Ag3ReF7 (Cm)

Ag3ReF7 was built from Ag3MnF7 (Cm) by replacing Mn by Ti, then replacing Ti by Re.

How was it computed?
Structure relaxed by PBEsol in our DFT code. Also run on that structure: r2SCAN (VASP). Relaxed separately: the machine-learned potential SevenNet-0.

Computing times, on virtual CPUs of a shared AMD EPYC server
Method | k-points | One run
PBEsol (our DFT code) | 6×6×6 | 2 min on 1 CPU
r2SCAN (VASP) | 6×6×6 | not given
TM (VASP) | 6×6×6 | not given
HSE06 (our DFT code) | 6×6×6 | 1.8 min on 12 CPUs
SevenNet-0 | n/a | under 1 s on 1 CPU
One run is the wall time to compute the 11-atom cell from scratch, at fixed geometry with those k-points, plus any analysis of its bands, orbitals and charges, which differs between methods.

Spin-orbit coupling is left out of the properties listed below, though the crystal holds Re. The density of states is a broadened average over interpolated bands, and can be 20% or more from the value at the Fermi level itself. Bulk Ag3ReF7 was computed with parallel spins. At its relaxed geometry under PBEsol, the lower of two antiparallel starts ends within 15 meV per magnetic atom, so the true order is left open.

Where are the atoms?
Monoclinic, Cm (No. 8), with a = 8.731 Å, b = 7.293 Å, c = 6.020 Å, β = 121.4°
F 2a (0.603, 0, 0.770), 2a (0.396, 0, 0.211), 2a (0.021, 0, 0.722), 4b (0.336, 0.195, 0.765), 4b (0.149, 0.303, 0.208)
Re 2a (0.493, 0, 0.982)
Ag 2a (0.944, 0, 0.024), 4b (0.494, 0.288, 0.448)

What does the calculation predict?
Band gap (eV): PBEsol gives 0.00, r2SCAN gives 0.59
Formation energy (eV/atom): PBEsol gives −1.368
Spin moment per atom (μB): PBEsol gives 0.27, r2SCAN gives 0.27
Volume per atom (Å³): PBEsol gives 14.87, SevenNet-0 gives 16.39
Density of states within 0.4 eV of E_F (states/eV per atom): PBEsol gives 0.33

It has no band gap in PBEsol, and the states at the Fermi level are mainly Re d and F p. r2SCAN in our DFT code has no result, as it relaxes the parent to another structure.

What is known of its stability?
At 0 K, SevenNet-0 finds almost no stiffness against one strain.